Relaxed structures: LiScNiSi

One point defect at a time was put into LiScNiSi: Li-on-Si antisite; Li-on-Sc antisite; Ni vacancy. The perfect cell has 32 atoms. Its lattice was held, and the atoms relaxed.

LiScNiSi (F-43m), relaxed in vdW-DF2 (VASP):
{"group": "F-43m", "cell": {"a": 6.075}, "sites": [["Li", "4a", 0, 0, 0], ["Ni", "4b", 0, 0, 0.5], ["Sc", "4d", 0.25, 0.25, 0.75], ["Si", "4c", 0.25, 0.25, 0.25]]}

A neutral Li-on-Si antisite in LiScNiSi (F-43m), 32-atom cell, spin-polarized, relaxed in r2SCAN (our DFT code):
{"group": "F-43m", "cell": {"a": 11.876}, "sites": [["Li", "4a", 0, 0, 0], ["Li", "16e", 0.1253, 0.1253, 0.6253], ["Li", "16e", 0.1259, 0.1259, 0.1259], ["Ni", "16e", 0.1249, 0.1249, 0.3751], ["Ni", "16e", 0.1297, 0.1297, 0.8703], ["Sc", "4c", 0.25, 0.25, 0.25], ["Sc", "4d", 0.25, 0.25, 0.75], ["Sc", "24f", 0, 0, 0.2519], ["Si", "4b", 0, 0, 0.5], ["Si", "24g", 0, 0.25, 0.75]]}

A neutral Li-on-Si antisite in LiScNiSi (F-43m), 32-atom cell, spin-polarized, relaxed in PBEsol (our DFT code):
{"group": "F-43m", "cell": {"a": 11.81}, "sites": [["Li", "4a", 0, 0, 0], ["Li", "16e", 0.1252, 0.1252, 0.6252], ["Li", "16e", 0.1258, 0.1258, 0.1258], ["Ni", "16e", 0.1249, 0.1249, 0.3751], ["Ni", "16e", 0.1296, 0.1296, 0.8704], ["Sc", "4c", 0.25, 0.25, 0.25], ["Sc", "4d", 0.25, 0.25, 0.75], ["Sc", "24f", 0, 0, 0.2517], ["Si", "4b", 0, 0, 0.5], ["Si", "24g", 0.0001, 0.25, 0.25]]}

A neutral Li-on-Si antisite in LiScNiSi (F-43m), 32-atom cell, spin-polarized, relaxed in vdW-DF2 (VASP):
{"group": "F-43m", "cell": {"a": 12.15}, "sites": [["Li", "4a", 0, 0, 0], ["Li", "16e", 0.1252, 0.1252, 0.6252], ["Li", "16e", 0.1259, 0.1259, 0.1259], ["Ni", "16e", 0.1251, 0.1251, 0.3749], ["Ni", "16e", 0.1281, 0.1281, 0.8719], ["Sc", "4c", 0.25, 0.25, 0.25], ["Sc", "4d", 0.25, 0.25, 0.75], ["Sc", "24f", 0, 0, 0.2519], ["Si", "4b", 0, 0, 0.5], ["Si", "24g", 0.0002, 0.25, 0.25]]}

A neutral Li-on-Sc antisite in LiScNiSi (F-43m), 32-atom cell, relaxed in r2SCAN (our DFT code):
{"group": "F-43m", "cell": {"a": 11.876}, "sites": [["Li", "4d", 0.25, 0.25, 0.75], ["Li", "16e", 0.1244, 0.1244, 0.1244], ["Li", "16e", 0.1379, 0.1379, 0.6379], ["Ni", "16e", 0.1241, 0.1241, 0.8759], ["Ni", "16e", 0.1257, 0.1257, 0.3743], ["Sc", "4c", 0.25, 0.25, 0.25], ["Sc", "24f", 0, 0, 0.253], ["Si", "4a", 0, 0, 0], ["Si", "4b", 0, 0, 0.5], ["Si", "24g", 0.0017, 0.25, 0.25]]}

A neutral Li-on-Sc antisite in LiScNiSi (F-43m), 32-atom cell, relaxed in PBEsol (our DFT code):
{"group": "F-43m", "cell": {"a": 11.81}, "sites": [["Li", "4d", 0.25, 0.25, 0.75], ["Li", "16e", 0.1244, 0.1244, 0.1244], ["Li", "16e", 0.1375, 0.1375, 0.6375], ["Ni", "16e", 0.1242, 0.1242, 0.8758], ["Ni", "16e", 0.1257, 0.1257, 0.3743], ["Sc", "4c", 0.25, 0.25, 0.25], ["Sc", "24f", 0, 0, 0.2528], ["Si", "4a", 0, 0, 0], ["Si", "4b", 0, 0, 0.5], ["Si", "24g", 0.0018, 0.25, 0.25]]}

A neutral Li-on-Sc antisite in LiScNiSi (F-43m), 32-atom cell, relaxed in vdW-DF2 (VASP):
{"group": "F-43m", "cell": {"a": 12.15}, "sites": [["Li", "4d", 0.25, 0.25, 0.75], ["Li", "16e", 0.1242, 0.1242, 0.1242], ["Li", "16e", 0.139, 0.139, 0.639], ["Ni", "16e", 0.1244, 0.1244, 0.8756], ["Ni", "16e", 0.1258, 0.1258, 0.3742], ["Sc", "4c", 0.25, 0.25, 0.25], ["Sc", "24f", 0, 0, 0.2535], ["Si", "4a", 0, 0, 0], ["Si", "4b", 0, 0, 0.5], ["Si", "24g", 0.0019, 0.25, 0.25]]}

A neutral Ni vacancy in LiScNiSi (F-43m), 32-atom cell, relaxed in r2SCAN (our DFT code):
{"group": "F-43m", "cell": {"a": 11.876}, "sites": [["Li", "4a", 0, 0, 0], ["Li", "4b", 0, 0, 0.5], ["Li", "24g", 0.0063, 0.25, 0.25], ["Ni", "4c", 0.25, 0.25, 0.25], ["Ni", "24f", 0, 0, 0.2532], ["Sc", "16e", 0.1242, 0.1242, 0.1242], ["Sc", "16e", 0.1322, 0.1322, 0.6322], ["Si", "16e", 0.1225, 0.1225, 0.8775], ["Si", "16e", 0.1237, 0.1237, 0.3763]]}

A neutral Ni vacancy in LiScNiSi (F-43m), 32-atom cell, relaxed in PBEsol (our DFT code):
{"group": "F-43m", "cell": {"a": 11.81}, "sites": [["Li", "4a", 0, 0, 0], ["Li", "4b", 0, 0, 0.5], ["Li", "24g", 0.0063, 0.25, 0.25], ["Ni", "4c", 0.25, 0.25, 0.25], ["Ni", "24f", 0, 0, 0.253], ["Sc", "16e", 0.1243, 0.1243, 0.1243], ["Sc", "16e", 0.1326, 0.1326, 0.6326], ["Si", "16e", 0.1225, 0.1225, 0.8775], ["Si", "16e", 0.1237, 0.1237, 0.3763]]}

A neutral Ni vacancy in LiScNiSi (F-43m), 32-atom cell, relaxed in vdW-DF2 (VASP):
{"group": "F-43m", "cell": {"a": 12.15}, "sites": [["Li", "4a", 0, 0, 0], ["Li", "4b", 0, 0, 0.5], ["Li", "24g", 0.0063, 0.25, 0.25], ["Ni", "4c", 0.25, 0.25, 0.25], ["Ni", "24f", 0, 0, 0.254], ["Sc", "16e", 0.1238, 0.1238, 0.1238], ["Sc", "16e", 0.1321, 0.1321, 0.6321], ["Si", "16e", 0.124, 0.124, 0.876], ["Si", "16e", 0.1241, 0.1241, 0.3759]]}
